Relaxed structures: Ti4MoN5

In Ti4MoN5, one N atom in 15 (next to 2 Mo and 4 Ti) was replaced by C or S. All runs used one cell of 30 atoms, in which the atoms and the lattice relaxed.

C substituting for N (next to 2 Mo and 4 Ti) in Ti4MoN5 (C2/m), 1 in 15, relaxed in PBEsol:
30
Lattice="4.9687 -4.4635 -0.0075 4.9687 4.4635 -0.0075 -3.6233 0 6.3829" pbc="T T T"
N 4.969 -1.496 0.006
N 4.969 1.496 0.006
Ti 3.619 -2.985 0.686
Ti 3.63 0 0.684
Ti 3.619 2.985 0.686
N 2.248 -1.484 1.217
N 7.215 0 1.215
N 2.248 1.484 1.217
Ti 5.97 -1.488 1.912
Ti 0.97 0 1.921
Ti 5.97 1.488 1.912
N 4.584 -2.961 2.507
N 4.574 0 2.513
N 4.584 2.961 2.507
Mo 3.115 -1.468 3.194
Mo -1.805 0 3.181
Mo 3.115 1.468 3.194
N 1.732 -2.989 3.861
C 1.741 0 3.851
N 1.732 2.989 3.861
Ti 0.399 -1.456 4.444
Ti 0.399 1.456 4.444
Ti 5.309 0 4.453
N 4.069 -1.494 5.138
N -0.902 0 5.15
N 4.069 1.494 5.138
Ti 2.695 -2.971 5.686
Ti 2.683 0 5.696
Ti 2.695 2.971 5.686
N 6.308 0 6.356

S substituting for N (next to 2 Mo and 4 Ti) in Ti4MoN5 (C2/m), 1 in 15, relaxed in PBEsol:
30
Lattice="5.0179 -4.5159 -0.0228 5.0179 4.5159 -0.0228 -3.6788 0 6.4745" pbc="T T T"
N 5 -1.51 -0.003
N 5 1.51 -0.003
Ti 3.67 -2.959 0.671
Ti 3.628 0 0.684
Ti 3.67 2.959 0.671
N 2.276 -1.526 1.243
N 2.276 1.526 1.243
N 7.321 0 1.298
Ti 0.914 0 1.66
Ti 5.973 -1.533 1.955
Ti 5.973 1.533 1.955
N 4.695 -3.127 2.482
N 4.695 3.127 2.482
N 4.585 0 2.552
Mo 3.332 -1.692 3.168
Mo 8.177 0 3.197
Mo 3.332 1.692 3.168
N 1.723 -3.01 3.9
S 1.85 0 3.865
N 1.723 3.01 3.9
Ti 0.23 -1.593 4.536
Ti 5.317 0 4.519
Ti 0.23 1.593 4.536
N 4.034 -1.461 5.224
N -0.931 0 5.218
N 4.034 1.461 5.224
Ti 2.711 -2.985 5.708
Ti 2.711 2.985 5.708
Ti 2.748 0 6.041
N 6.33 0 6.347
